Computed properties of AgNi4Sn (F-43m)

This crystal was modelled from AgCu4Sn (F-43m) by replacing Cu by Ni.

How was it computed?
PBEsol: plane-wave DFT (VASP), gave the structure
SevenNet-l3i5: machine-learned potential, relaxed for itself

Computing times, on virtual CPUs of a shared AMD EPYC server
Method | k-points | One run
PBEsol (VASP) | 9×9×9 | not given
r2SCAN (VASP) | 9×9×9 | not given
rMS-RPBEl (VASP) | 9×9×9 | not given
SevenNet-l3i5 | n/a | under 1 s on 1 CPU
PBEsol+DMFT (w2dynamics) | 16×16×16 | 8.4 min on 8 CPUs
One run is the wall time to compute the 6-atom cell from scratch, at fixed geometry with those k-points, plus any analysis of its bands, orbitals and charges, which differs between methods. DMFT's k-points and times are for primitive cells, which can have fewer atoms, and one run covers its bands and all the iterations of its loop.

The properties listed below are for a state with no moment on Ni. The density of states is a broadened average over interpolated bands, and can be 20% or more from the value at the Fermi level itself.

What does the calculation predict?
Property | PBEsol | SevenNet-l3i5
Formation energy (eV/atom) | 0.008 | −0.056
Volume per atom (Å³) | 12.95 | 13.60
Bulk modulus (GPa) | 167 | 168
Density of states at E_F (states/eV per atom) | 1.08 | n/a
Shear modulus (GPa) | 44 | 43
Debye temperature from elasticity (K) | 303 | 302
Highest phonon at Γ (cm⁻¹) | 359 | 340

It has no band gap in PBEsol, and the states at the Fermi level are mainly Ni d. Dynamical mean-field theory (PBEsol+DMFT in w2dynamics; U = 8.5 eV and J = 0.93 eV on Ni d) describes the paramagnet at 600 K. Such results depend on U and J. The paramagnet is a Fermi liquid. It has a mass enhancement of 1.8 and no large unscreened d moment.

What is known of its stability?
At 0 K, PBEsol finds no imaginary vibration at the zone centre.

Where are the atoms?
{"space_group": "F-43m (No. 216)", "abc_angstrom": [6.773, 6.773, 6.773], "angles": [90, 90, 90], "sites": [["Ni", "16e", 0.1251, 0.1251, 0.6251], ["Ag", "4a", 0, 0, 0], ["Sn", "4c", 0.25, 0.25, 0.25]]}